Relaxed structures: ScAlIn2N4

Biaxial strain was applied to ScAlIn2N4 in the (001) plane. Positive strain is tensile. Indices refer to the conventional cell of the ordered crystal (P2/m). The atoms and the rest of the lattice relaxed, so that the only stress is the imposed one.

ScAlIn2N4 (P2/m), -2% biaxial strain in the (001) plane, relaxed in PBE:
{"group": "P2/m", "cell": {"a": 5.414, "b": 3.138, "c": 5.572, "beta": 108.8}, "sites": [["Al", "1g", 0.5, 0, 0.5], ["In", "1a", 0, 0, 0], ["In", "1f", 0, 0.5, 0.5], ["N", "2m", 0.2674, 0, 0.7513], ["N", "2n", 0.2789, 0.5, 0.2758], ["Sc", "1e", 0.5, 0.5, 0]]}

ScAlIn2N4 (P2/m), -1% biaxial strain in the (001) plane, relaxed in PBE:
{"group": "P2/m", "cell": {"a": 5.469, "b": 3.17, "c": 5.553, "beta": 109.1}, "sites": [["Al", "1g", 0.5, 0, 0.5], ["In", "1a", 0, 0, 0], ["In", "1f", 0, 0.5, 0.5], ["N", "2m", 0.2688, 0, 0.7492], ["N", "2n", 0.2771, 0.5, 0.2735], ["Sc", "1e", 0.5, 0.5, 0]]}

ScAlIn2N4 (P2/m), +1% biaxial strain in the (001) plane, relaxed in PBE:
{"group": "P2/m", "cell": {"a": 5.513, "b": 3.234, "c": 5.58, "beta": 109.7}, "sites": [["Al", "1g", 0.5, 0, 0.5], ["In", "1a", 0, 0, 0], ["In", "1e", 0.5, 0.5, 0], ["N", "2m", 0.2558, 0, 0.7274], ["N", "2n", 0.2677, 0.5, 0.2727], ["Sc", "1f", 0, 0.5, 0.5]]}

ScAlIn2N4 (P2/m), +2% biaxial strain in the (001) plane, relaxed in PBE:
{"group": "P2/m", "cell": {"a": 5.495, "b": 3.266, "c": 5.635, "beta": 110.0}, "sites": [["Al", "1g", 0.5, 0, 0.5], ["In", "1a", 0, 0, 0], ["In", "1e", 0.5, 0.5, 0], ["N", "2m", 0.2591, 0, 0.7247], ["N", "2n", 0.2639, 0.5, 0.2699], ["Sc", "1f", 0, 0.5, 0.5]]}

ScAlIn2N4 (P2/m), +2% biaxial strain in the (001) plane, other dimensions held, relaxed in PBE:
{"group": "P2/m", "cell": {"a": 5.544, "b": 3.266, "c": 5.635, "beta": 109.76}, "sites": [["Al", "1g", 0.5, 0, 0.5], ["In", "1a", 0, 0, 0], ["In", "1e", 0.5, 0.5, 0], ["N", "2m", 0.2575, 0, 0.7256], ["N", "2n", 0.2655, 0.5, 0.2708], ["Sc", "1f", 0, 0.5, 0.5]]}
